Relaxed structures: Mn2P2S3Se3

Biaxial strain was applied to Mn2P2S3Se3 in the (0001) plane. Positive strain is tensile. The atoms and the rest of the lattice relaxed, so that the only stress is the imposed one.

Mn2P2S3Se3 (R3), +1% biaxial strain in the (0001) plane, spin-polarized, relaxed in rev-vdW-DF2 (VASP):
{"group": "R3", "cell": {"a": 6.237, "c": 19.296}, "sites": [["Mn", "3a", 0, 0, 0.1609], ["Mn", "3a", 0, 0, 0.8263], ["P", "3a", 0, 0, 0.4446], ["P", "3a", 0, 0, 0.5596], ["S", "9b", 0.0147, 0.3467, 0.0836], ["Se", "9b", 0.0029, 0.6549, 0.5859]]}

Mn2P2S3Se3 (R3), +2% biaxial strain in the (0001) plane, spin-polarized, relaxed in rev-vdW-DF2 (VASP):
{"group": "R3", "cell": {"a": 6.299, "c": 19.19}, "sites": [["Mn", "3a", 0, 0, 0.1611], ["Mn", "3a", 0, 0, 0.8263], ["P", "3a", 0, 0, 0.4443], ["P", "3a", 0, 0, 0.5597], ["S", "9b", 0.0169, 0.3486, 0.0837], ["Se", "9b", 0.0034, 0.6572, 0.5858]]}

Mn2P2S3Se3 (R3), +3% biaxial strain in the (0001) plane, spin-polarized, relaxed in rev-vdW-DF2 (VASP):
{"group": "R3", "cell": {"a": 6.361, "c": 19.085}, "sites": [["Mn", "3a", 0, 0, 0.1613], ["Mn", "3a", 0, 0, 0.8264], ["P", "3a", 0, 0, 0.444], ["P", "3a", 0, 0, 0.5599], ["S", "9b", 0.0189, 0.3505, 0.0838], ["Se", "9b", 0.0038, 0.6594, 0.5857]]}

Mn2P2S3Se3 (R3), +3% biaxial strain in the (0001) plane, other dimensions held, spin-polarized, relaxed in rev-vdW-DF2 (VASP):
{"group": "R3", "cell": {"a": 6.361, "c": 19.402}, "sites": [["Mn", "3a", 0, 0, 0.1615], ["Mn", "3a", 0, 0, 0.8265], ["P", "3a", 0, 0, 0.4448], ["P", "3a", 0, 0, 0.5589], ["S", "9b", 0.019, 0.3507, 0.0849], ["Se", "9b", 0.0032, 0.6593, 0.5846]]}
